Trigonal MgCuSSe from first principles

This crystal was derived from MgZnSSe (R3m; itself made from ZnS by substitution) by replacing Zn by Cu.

r2SCAN: meta-GGA DFT (our DFT code), gave the structure
HSE06: hybrid DFT (our DFT code), at the r2SCAN geometry
PBEsol: plane-wave DFT (our DFT code), relaxed for itself
SevenNet-0: machine-learned potential, relaxed for itself

Computing times, on virtual CPUs of a shared AMD EPYC server
Method | k-points | One run
r2SCAN (our DFT code) | 11×11×11 | 2 min on 2 CPUs
r2SCAN (VASP) | 11×11×11 | not given
PBEsol (our DFT code) | 11×11×11 | 2.4 min on 1 CPU
TASK (VASP) | 11×11×11 | not given
r2SCAN+SOC (our DFT code) | 11×11×11 | 2.1 min on 6 CPUs
HSE06 (our DFT code) | 10×10×10 | 2 min on 16 CPUs
SevenNet-0 | n/a | under 1 s on 1 CPU
One run is the wall time to compute the 8-atom cell from scratch, at fixed geometry with those k-points, plus any analysis of its bands, orbitals and charges, which differs between methods.

The formation energy's elemental references include the S8 molecule. HSE06 tends to make a metal's bands too wide and its moments too large, so a GGA is often nearer to measurement. The density of states is a broadened average over interpolated bands, and can be 20% or more from the value at the Fermi level itself.

The crystal is trigonal (R3m). Its primitive cell in extended XYZ format, in Å:
8
Lattice="-3.9055 0 0 1.9527 -3.3822 0 1.9527 1.1274 13.0217" pbc="T T T"
Mg 0 -2.255 12.807
Mg 1.953 -1.127 6.683
S 0 -2.255 10.365
S 0 0 7.478
Cu 0 0 9.803
Cu 0 -2.255 3.262
Se -1.953 -1.127 4.063
Se 0 -2.255 0.88

Property | Method and value
Formation energy (eV/atom) | r2SCAN gives −0.796, PBEsol gives −0.640, SevenNet-0 gives −0.630
Volume per atom (Å³) | r2SCAN gives 21.50, PBEsol gives 21.08, SevenNet-0 gives 22.21
Bulk modulus (GPa) | SevenNet-0 gives 52
Density of states at E_F (states/eV per atom) | r2SCAN gives 0.61, HSE06 gives 0.47, PBEsol gives 0.60

It has no band gap in r2SCAN, and the states at the Fermi level are mainly Cu d, Se p and S p. It has none in HSE06 either.

At 0 K, SevenNet-0 finds no imaginary vibration in a supercell of 32 atoms.